Computed properties of Nb2RhCu3Al2 (P3m1)

This crystal was derived from Hf2CoCu3Al2 (P3m1) by replacing Co by Rh, then replacing Hf by Nb.

Structure relaxed by r2SCAN in our DFT code. Relaxed separately: the machine-learned potential PET-OMat-S.

Computing times, on virtual CPUs of a shared Intel Xeon server
Method | k-points | One run
r2SCAN (our DFT code) | 11×11×5 | 2.7 min on 2 CPUs
r2SCAN (GPAW) | 11×11×5 | not given
r2SCAN+SOC (our DFT code) | 11×11×5 | 15 min on 4 CPUs
HSE06 (our DFT code) | 9×9×4 | 2.6 min on 16 CPUs
PET-OMat-S | n/a | under 1 s on 1 CPU
One run is the wall time to compute the 8-atom cell from scratch, at fixed geometry with those k-points, plus any analysis of its bands, orbitals and charges, which differs between methods.

The density of states is a broadened average over interpolated bands, and can be 20% or more from the value at the Fermi level itself.

{"space_group": "P3m1 (No. 156)", "abc_angstrom": [4.133, 4.133, 7.885], "angles": [90, 90, 120], "sites": [["Al", "1c", 0.6667, 0.3333, 0.2352], ["Al", "1c", 0.6667, 0.3333, 0.7591], ["Rh", "1a", 0, 0, 0.334], ["Cu", "1a", 0, 0, 0.6613], ["Cu", "1b", 0.3333, 0.6667, 0.1523], ["Cu", "1b", 0.3333, 0.6667, 0.8345], ["Nb", "1a", 0, 0, 0.9934], ["Nb", "1b", 0.3333, 0.6667, 0.4914]]}

Method | Formation energy (eV/atom) | Volume per atom (Å³) | Bulk modulus (GPa) | Density of states at E_F (states/eV per atom)
r2SCAN | −0.275 | 14.58 | n/a | 0.44
PET-OMat-S | −0.233 | 14.89 | 153 | n/a

It has no band gap in r2SCAN. It has none in HSE06 either.

At 0 K, PET-OMat-S finds no imaginary vibration in a supercell of 32 atoms.